Relaxed structures: TaB2

Films of TaB2 with (10-11) faces were cut to different thicknesses. Each has the bulk's composition, and bare surfaces. The in-plane lattice was held at the bulk's, and all atoms relaxed.

The (10-11) surface of TaB2 (P6/mmm), 4.1 Å film, relaxed in r2SCAN:
6
Lattice="3.0912 0 0 -1.5456 4.2522 0 0 0 15.7636" pbc="T T F"
B 0 3.426 6.538
B 1.546 4.092 6.772
Ta 1.546 1.673 6.893
Ta 0 3.418 8.87
B 0 0.999 8.992
B 1.546 1.665 9.226

The (10-11) surface of TaB2 (P6/mmm), 4.1 Å film, relaxed in PBEsol:
6
Lattice="3.0874 0 0 -1.5437 4.2325 0 0 0 15.7636" pbc="T T F"
B 0 3.422 6.546
B 1.544 4.089 6.845
Ta 1.544 1.675 6.903
B 0 0.978 8.919
Ta 0 3.392 8.861
B 1.544 1.645 9.218

The (10-11) surface of TaB2 (P6/mmm), 4.1 Å film, relaxed in r2SCAN+SOC:
6
Lattice="3.0892 0 0 -1.5446 4.2521 0 0 0 15.7636" pbc="T T F"
B 0 3.425 6.538
B 1.545 4.09 6.769
Ta 1.545 1.671 6.893
Ta 0 3.419 8.87
B 0 1.001 8.995
B 1.545 1.665 9.226

The (10-11) surface of TaB2 (P6/mmm), 8.3 Å film, relaxed in r2SCAN:
12
Lattice="3.0912 0 0 -1.5456 4.2522 0 0 0 19.9089" pbc="T T F"
B 0 3.45 6.524
Ta 1.546 1.648 6.931
B 1.546 4.082 6.857
B 0 0.939 8.574
Ta 0 3.37 8.924
B 1.546 1.537 9.244
B 1.546 2.695 10.665
Ta 0 0.862 10.984
B 0 3.294 11.335
Ta 1.546 2.584 12.978
B 1.546 0.15 13.052
B 0 0.782 13.385

The (10-11) surface of TaB2 (P6/mmm), 8.3 Å film, relaxed in PBEsol:
12
Lattice="3.0874 0 0 -1.5437 4.2325 0 0 0 19.9089" pbc="T T F"
B 0 3.435 6.54
Ta 1.544 1.646 6.943
B 1.544 4.068 6.9
B 0 0.932 8.573
Ta 0 3.355 8.929
B 1.544 1.53 9.247
B 1.544 2.683 10.662
Ta 0 0.858 10.98
B 0 3.281 11.336
B 1.544 0.145 13.009
Ta 1.544 2.567 12.966
B 0 0.778 13.369

The (10-11) surface of TaB2 (P6/mmm), 8.3 Å film, relaxed in r2SCAN+SOC:
12
Lattice="3.0892 0 0 -1.5446 4.2521 0 0 0 19.9089" pbc="T T F"
B 0 3.45 6.524
Ta 1.545 1.649 6.933
B 1.545 4.083 6.856
B 0 0.939 8.575
Ta 0 3.37 8.925
B 1.545 1.538 9.244
B 1.545 2.695 10.665
Ta 0 0.862 10.984
B 0 3.294 11.334
Ta 1.545 2.583 12.976
B 1.545 0.15 13.053
B 0 0.783 13.384

The (10-11) surface of TaB2 (P6/mmm), 12.4 Å film, relaxed in r2SCAN:
18
Lattice="3.0912 0 0 -1.5456 4.2522 0 0 0 24.0543" pbc="T T F"
B 0 3.439 6.503
B 1.546 4.066 6.78
Ta 1.546 1.636 6.925
B 0 0.932 8.564
Ta 0 3.362 8.922
B 1.546 1.528 9.234
B 1.546 2.682 10.628
Ta 0 0.843 10.994
B 0 3.245 11.331
B 1.546 0.129 12.723
Ta 1.546 2.531 13.06
B 0 0.692 13.427
B 0 1.846 14.82
Ta 1.546 0.012 15.133
B 1.546 2.442 15.49
Ta 0 1.738 17.129
B 1.546 3.56 17.274
B 0 4.187 17.551

The (10-11) surface of TaB2 (P6/mmm), 12.4 Å film, relaxed in PBEsol:
18
Lattice="3.0874 0 0 -1.5437 4.2325 0 0 0 24.0543" pbc="T T F"
B 0 3.427 6.528
Ta 1.544 1.637 6.945
B 1.544 4.055 6.858
B 0 0.918 8.566
Ta 0 3.34 8.936
B 1.544 1.512 9.243
B 1.544 2.662 10.635
Ta 0 0.834 10.998
B 0 3.226 11.334
B 1.544 0.133 12.72
Ta 1.544 2.524 13.056
B 0 0.696 13.42
B 0 1.846 14.811
Ta 1.544 0.018 15.119
B 1.544 2.44 15.488
Ta 0 1.721 17.109
B 1.544 3.536 17.196
B 0 4.164 17.526

The (10-11) surface of TaB2 (P6/mmm), 12.4 Å film, relaxed in r2SCAN+SOC:
18
Lattice="3.0892 0 0 -1.5446 4.2521 0 0 0 24.0543" pbc="T T F"
B 0 3.437 6.503
B 1.545 4.065 6.775
Ta 1.545 1.635 6.926
B 0 0.933 8.567
Ta 0 3.364 8.922
B 1.545 1.529 9.235
B 1.545 2.683 10.628
Ta 0 0.844 10.994
B 0 3.245 11.332
B 1.545 0.129 12.723
Ta 1.545 2.529 13.06
B 0 0.691 13.426
B 0 1.845 14.819
Ta 1.545 0.01 15.132
B 1.545 2.441 15.488
Ta 0 1.739 17.128
B 1.545 3.561 17.279
B 0 4.189 17.551

The (10-11) surface of TaB2 (P6/mmm), 16.6 Å film, relaxed in r2SCAN:
24
Lattice="3.0912 0 0 -1.5456 4.2522 0 0 0 28.1997" pbc="T T F"
B 0 3.438 6.501
B 1.546 4.067 6.765
Ta 1.546 1.628 6.917
B 0 0.937 8.567
Ta 0 3.369 8.917
B 1.546 1.534 9.218
B 1.546 2.68 10.624
Ta 0 0.845 10.99
B 0 3.248 11.313
B 1.546 0.129 12.707
Ta 1.546 2.54 13.054
B 0 0.685 13.418
B 0 1.83 14.781
Ta 0 4.228 15.146
B 1.546 2.387 15.493
B 1.546 3.52 16.887
Ta 0 1.67 17.21
B 0 4.088 17.575
B 1.546 0.981 18.982
Ta 1.546 3.398 19.282
B 0 1.578 19.633
Ta 1.546 0.888 21.282
B 0 2.7 21.435
B 1.546 3.33 21.699

The (10-11) surface of TaB2 (P6/mmm), 16.6 Å film, relaxed in PBEsol:
24
Lattice="3.0874 0 0 -1.5437 4.2325 0 0 0 28.1997" pbc="T T F"
B 0 3.411 6.537
Ta 1.544 1.617 6.946
B 1.544 4.043 6.856
B 0 0.911 8.576
Ta 0 3.334 8.939
B 1.544 1.506 9.237
B 1.544 2.648 10.638
Ta 0 0.823 11.002
B 0 3.217 11.325
B 1.544 0.119 12.713
Ta 1.544 2.521 13.059
B 0 0.68 13.419
B 0 1.824 14.781
Ta 0 4.215 15.14
B 1.544 2.385 15.486
B 1.544 3.519 16.875
Ta 0 1.681 17.198
B 0 4.088 17.562
B 1.544 0.998 18.963
Ta 1.544 3.403 19.261
B 0 1.593 19.623
Ta 1.544 0.887 21.254
B 0 2.693 21.343
B 1.544 3.325 21.663

The (10-11) surface of TaB2 (P6/mmm), 16.6 Å film, relaxed in r2SCAN+SOC:
24
Lattice="3.0892 0 0 -1.5446 4.2521 0 0 0 28.1997" pbc="T T F"
B 0 3.435 6.504
B 1.545 4.066 6.755
Ta 1.545 1.627 6.919
B 0 0.94 8.57
Ta 0 3.372 8.918
B 1.545 1.537 9.221
B 1.545 2.683 10.626
Ta 0 0.847 10.99
B 0 3.25 11.314
B 1.545 0.13 12.708
Ta 1.545 2.541 13.054
B 0 0.686 13.419
B 0 1.83 14.781
Ta 0 4.227 15.146
B 1.545 2.386 15.492
B 1.545 3.517 16.885
Ta 0 1.668 17.209
B 0 4.085 17.574
B 1.545 0.979 18.979
Ta 1.545 3.395 19.281
B 0 1.575 19.629
Ta 1.545 0.889 21.28
B 0 2.702 21.444
B 1.545 3.332 21.696
